Relaxed structures: Ba2LaCu3O7

The amount of N in Ba2LaCu3O7 was varied, by putting it in place of one O atom (site 2 of 4) in cells of 26 and 13 atoms. In each cell the atoms and the lattice relaxed.

Ba2LaCu3O7 (Pmmm), relaxed in PBEsol (Quantum ESPRESSO):
{"group": "Pmmm", "cell": {"a": 3.863, "b": 3.907, "c": 11.656}, "sites": [["Ba", "2q", 0, 0, 0.1787], ["Cu", "1f", 0.5, 0.5, 0], ["Cu", "2t", 0.5, 0.5, 0.3428], ["La", "1c", 0, 0, 0.5], ["O", "1b", 0.5, 0, 0], ["O", "2r", 0, 0.5, 0.3659], ["O", "2s", 0.5, 0, 0.3659], ["O", "2t", 0.5, 0.5, 0.1586]]}

Ba2LaCu3O7 (Pmmm), relaxed in rSCAN (VASP):
{"group": "Pmmm", "cell": {"a": 3.877, "b": 3.92, "c": 11.74}, "sites": [["Ba", "2q", 0, 0, 0.1785], ["Cu", "1f", 0.5, 0.5, 0], ["Cu", "2t", 0.5, 0.5, 0.3429], ["La", "1c", 0, 0, 0.5], ["O", "1b", 0.5, 0, 0], ["O", "2r", 0, 0.5, 0.366], ["O", "2s", 0.5, 0, 0.366], ["O", "2t", 0.5, 0.5, 0.1579]]}

N substituting for O (site 2 of 4) in Ba2LaCu3O7 (Pmmm), 7.14% N, relaxed in PBEsol (Quantum ESPRESSO):
{"group": "Fmmm", "cell": {"a": 7.721, "b": 7.824, "c": 23.453}, "sites": [["Ba", "16m", 0, 0.2433, 0.0907], ["Cu", "8g", 0.2447, 0, 0.5], ["Cu", "16n", 0.2485, 0, 0.3277], ["La", "8c", 0, 0.25, 0.25], ["N", "4b", 0, 0, 0.5], ["O", "4a", 0, 0, 0], ["O", "8i", 0, 0, 0.1829], ["O", "8i", 0, 0, 0.3148], ["O", "16j", 0.25, 0.25, 0.1824], ["O", "16n", 0.2365, 0, 0.4207]]}

N substituting for O (site 2 of 4) in Ba2LaCu3O7 (Pmmm), 14.3% N, relaxed in PBEsol (Quantum ESPRESSO):
13
Lattice="-3.9443 0 0 0 -3.8241 0 0 0 11.8056" pbc="T T T"
Cu -1.972 -1.912 0
N -1.972 0 0
O -1.972 -1.912 1.866
Ba 0 0 2.188
Cu -1.972 -1.912 4.1
O 0 -1.912 4.303
O -1.972 0 4.366
La 0 0 5.903
O -1.972 0 7.44
O 0 -1.912 7.503
Cu -1.972 -1.912 7.705
Ba 0 0 9.618
O -1.972 -1.912 9.94

N substituting for O (site 2 of 4) in Ba2LaCu3O7 (Pmmm), 14.3% N, relaxed in rSCAN (VASP):
13
Lattice="-3.958 0 0 0 -3.8463 0 0 0 11.8851" pbc="T T T"
Cu -1.979 -1.923 0
N -1.979 0 0
O -1.979 -1.923 1.867
Ba 0 0 2.203
Cu -1.979 -1.923 4.13
O 0 -1.923 4.337
O -1.979 0 4.393
La 0 0 5.943
O 0 -1.923 7.548
O -1.979 0 7.492
Cu -1.979 -1.923 7.755
Ba 0 0 9.682
O -1.979 -1.923 10.019
